Relaxed structures: Al3Ni

In Al3Ni, every Al atom was replaced by Cu, Pd or Ag. Each began in the structure of Al3Ni, and the atoms and the lattice relaxed within its symmetry.

NiPd3 (Pm-3m), spin-polarized, relaxed in PBE (VASP):
{"group": "Pm-3m", "cell": {"a": 3.856}, "sites": [["Ni", "1b", 0.5, 0.5, 0.5], ["Pd", "3d", 0, 0, 0.5]]}

NiPd3 (Pm-3m), held on the lattice of Al3Ni, spin-polarized, relaxed in PBE (VASP):
{"group": "Pm-3m", "cell": {"a": 3.845}, "sites": [["Ni", "1b", 0.5, 0.5, 0.5], ["Pd", "3d", 0, 0, 0.5]]}
